Computed properties of Mn2IrCo2AuAl2 (Imma)

Mn2IrCo2AuAl2 was modelled from Mn2IrCo2PdAl2 (P-4m2) by rearranging the Al and Mn atoms into a pattern of space group Imma, then replacing Pd by Au.

We optimised the atoms and lattice with plane-wave PBEsol in VASP, keeping the symmetry. We then ran r2SCAN (VASP) on the result. For comparison we relaxed it with the machine-learned potential SevenNet-l3i5.

Computing times, on virtual CPUs of a shared AMD EPYC server
Method | k-points | One run
PBEsol (VASP) | 6×6×6 | not given
r2SCAN (VASP) | 6×6×6 | not given
SCAN+rVV10 (VASP) | 6×6×6 | not given
SevenNet-l3i5 | n/a | 1 s on 1 CPU
PBEsol+DMFT (w2dynamics) | 6×6×6 | 9.6 min on 16 CPUs
One run is the wall time to compute the 16-atom cell from scratch, at fixed geometry with those k-points, plus any analysis of its bands, orbitals and charges, which differs between methods. DMFT's k-points and times are for primitive cells, which can have fewer atoms, and one run covers its bands and all the iterations of its loop.

The formation energy's elemental references include antiferromagnetic fcc Mn. The density of states is a broadened average over interpolated bands, and can be 20% or more from the value at the Fermi level itself. The spins were started parallel, and another order may lie lower.

data_Mn2IrCo2AuAl2
_symmetry_space_group_name_H-M 'Imma'
_symmetry_Int_Tables_number 74
_cell_length_a 5.948
_cell_length_b 12.122
_cell_length_c 5.782
_cell_angle_alpha 90
_cell_angle_beta 90
_cell_angle_gamma 90
loop_
_atom_site_label
_atom_site_fract_x
_atom_site_fract_y
_atom_site_fract_z
Al1 0.25 0.1295 0.25
Mn1 0.25 0.1297 0.75
Co1 0 0.75 0.0106
Co2 0 0 0.5
Au1 0 0 0
Ir1 0 0.25 0.4943

At 0 K, SevenNet-l3i5 finds no imaginary vibration in a supercell of 64 atoms.

Property | PBEsol | SevenNet-l3i5 | r2SCAN
Formation energy (eV/atom) | −0.289 | −0.302 | n/a
Spin moment per atom (μB) | 1.16 | n/a | 1.26
Volume per atom (Å³) | 13.03 | 13.61 | n/a
Bulk modulus (GPa) | n/a | 180 | n/a
Density of states within 0.4 eV of E_F (states/eV per atom) | 0.49 | n/a | 0.29

It has no band gap in PBEsol, and the states at the Fermi level are mainly Co d and Mn d. r2SCAN-L in the program VASP has no result, as it failed a test of convergence. Dynamical mean-field theory (PBEsol+DMFT in w2dynamics; U = 7.3 eV and J = 0.88 eV on Co d; U = 6 eV and J = 0.76 eV on Mn d) describes the paramagnet at 600 K. Such results depend on U and J. The paramagnet is a bad metal, in which d electrons of Mn scatter too strongly to form quasiparticles, so it has no mass enhancement. It has unscreened d moments of up to 3.6 μB.